Computed properties of Sn5GeSi2C4 (P1)

This crystal was modelled from Ge3SiC2 (Cm; itself made from Ge by substitution) by replacing 83.3% of the Ge by Sn in an ordered pattern.

The geometry is from r2SCAN (VASP, 520 eV cutoff). Values from PBEsol (VASP) and the machine-learned potential MACE-MPA-0 follow a separate relaxation.

Computing times, on virtual CPUs of a shared Intel Xeon server
Method | k-points | One run
r2SCAN (VASP) | 7×7×6 | not given
r2SCAN (GPAW) | 7×7×6 | 10 min on 8 CPUs
PBEsol (VASP) | 7×7×6 | not given
MACE-MPA-0 | n/a | under 1 s on 1 CPU
One run is the wall time to compute the 12-atom cell from scratch, at fixed geometry with those k-points, plus any analysis of its bands, orbitals and charges, which differs between methods.

The formation energy's elemental references include diamond-cubic C. The density of states is a broadened average over interpolated bands, and can be 20% or more from the value at the Fermi level itself.

The crystal is triclinic (P1). Its primitive cell in extended XYZ format, in Å:
12
Lattice="-3.8195 -1.8491 -4.7575 -6.2033 1.8547 0.1626 2.3795 3.6999 -4.9195" pbc="T T T"
C -3.579 0.026 -1.889
C -7.358 1.828 -6.63
C -4.367 0.1 -3.173
C -4.336 3.601 -3.159
Si -6.265 0.013 -3.156
Si -0.05 1.85 -3.331
Sn -1.609 1.85 -9.302
Sn -1.358 0.005 -2.12
Sn -5.069 1.856 -6.729
Sn -1.493 1.854 -5.505
Sn -7.611 -0.003 -5.334
Ge -3.953 1.851 -4.299

Method | Formation energy (eV/atom) | Volume per atom (Å³) | Bulk modulus (GPa) | Density of states within 0.4 eV of E_F (states/eV per atom)
r2SCAN | 0.627 | 18.59 | n/a | 0.14
PBEsol | 0.594 | 18.30 | n/a | 0.22
MACE-MPA-0 | 0.537 | 19.03 | 63 | n/a

It has no band gap in r2SCAN.

At 0 K, MACE-MPA-0 finds no imaginary vibration at the zone centre. In r2SCAN it is unstable against its elements.